GdRh4B4 (P42/nmc)

The starting structure is Materials Project mp-1106078.

VASP relaxed the atoms and the lattice in PBE+U, with PBE PAW potentials (B, Rh_pv, Gd), a 520 eV cutoff, Gaussian smearing of 0.1 eV, U = 6 eV on Gd f and 5×5×4 k-points along the computed cell's own vectors. The spins are collinear and spin–orbit coupling is left out, so no moment has an orbital part. An atom's moment is the part within a sphere round it, so the atoms' moments needn't add up to the cell's. In a test, a search of spin orders like the one below ended with antiparallel spins for three in four known antiferromagnets, and with parallel ones for seven in eight ferromagnets.

Computing times, on virtual CPUs of a shared server
Method | k-points | Work | Runs | Total CPU time
PBE+U (VASP) | 5×5×4 | 1 cell of 18 atoms, relaxed | 3 | 73 min
A total includes any relaxation, mostly from another method's geometry, and further runs for band edges, spin states, other properties or references, whose cells and meshes can differ.

The PBE+U formation energy is against the pure elements, each relaxed by the same method, and has no fitted corrections. In a test on known compounds, such values lay typically 0.05 eV per atom from measured enthalpies, and over 0.18 in one case of ten. It doesn't show whether the crystal is stable against other compounds.

The crystal is tetragonal (P42/nmc). Its 18-atom cell in JSON:
{"lattice_angstrom": [[5.341, 0.0, 0.0], [0.0, 5.341, 0.0], [0.0, 0.0, 7.486]], "species": ["B", "B", "B", "B", "B", "B", "B", "B", "Rh", "Rh", "Rh", "Rh", "Rh", "Rh", "Rh", "Rh", "Gd", "Gd"], "fractional": [[0.8312, 0.5, 0.1502], [0.1688, 0.5, 0.1502], [0.0, 0.3312, 0.6502], [0.0, 0.6688, 0.6502], [0.6688, 0.0, 0.3498], [0.3312, 0.0, 0.3498], [0.5, 0.1688, 0.8498], [0.5, 0.8312, 0.8498], [0.2517, 0.5, 0.8554], [0.7483, 0.5, 0.8554], [0.0, 0.7517, 0.3554], [0.0, 0.2483, 0.3554], [0.2483, 0.0, 0.6446], [0.7517, 0.0, 0.6446], [0.5, 0.7483, 0.1446], [0.5, 0.2517, 0.1446], [0.0, 0.0, 0.0], [0.5, 0.5, 0.5]]}

Spin moments in μB, in the same order of atoms:
PBE+U: 0.00 0.00 0.00 0.00 0.00 0.00 0.00 0.00 0.00 0.00 0.00 0.00 0.00 0.00 0.00 0.00 6.88 6.88

Property | Method and value
Net spin moment of the 18-atom cell | PBE+U gives 14.31 μB
Formation energy | PBE+U gives −0.568 eV/atom
Volume | PBE+U gives 11.86 Å³ per atom

In PBE+U the state given has parallel spins, and no gap or one of under 0.1 eV. Its spins started with sizes of 7 μB on Gd. The crystal was first relaxed from a start with parallel spins, and one other pattern of signs was then tried at that geometry. The first state is the one given. The other had antiparallel spins that cancel, and lay within 1 meV per atom of Gd of it, above or below. So small a difference leaves the true order open. The relaxation kept the symmetry of the atoms and their starting spins. Any distortions of under 0.02 Å were then averaged out.